Relaxed structures: RbAu

Biaxial strain was applied to RbAu in the (001) plane. Positive strain is tensile. The atoms and the rest of the lattice relaxed, so that the only stress is the imposed one.

RbAu (Pm-3m), -1.5% biaxial strain in the (001) plane, relaxed in PBEsol (VASP):
{"group": "P4/mmm", "cell": {"a": 3.965, "c": 4.089}, "sites": [["Au", "1d", 0.5, 0.5, 0.5], ["Rb", "1a", 0, 0, 0]]}

RbAu (Pm-3m), -3% biaxial strain in the (001) plane, relaxed in PBEsol (VASP):
{"group": "P4/mmm", "cell": {"a": 3.905, "c": 4.155}, "sites": [["Au", "1d", 0.5, 0.5, 0.5], ["Rb", "1a", 0, 0, 0]]}

RbAu (Pm-3m), -4.5% biaxial strain in the (001) plane, relaxed in PBEsol (VASP):
{"group": "P4/mmm", "cell": {"a": 3.844, "c": 4.22}, "sites": [["Au", "1d", 0.5, 0.5, 0.5], ["Rb", "1a", 0, 0, 0]]}

RbAu (Pm-3m), -4.5% biaxial strain in the (001) plane, other dimensions held, relaxed in PBEsol (VASP):
{"group": "P4/mmm", "cell": {"a": 3.844, "c": 4.025}, "sites": [["Au", "1d", 0.5, 0.5, 0.5], ["Rb", "1a", 0, 0, 0]]}
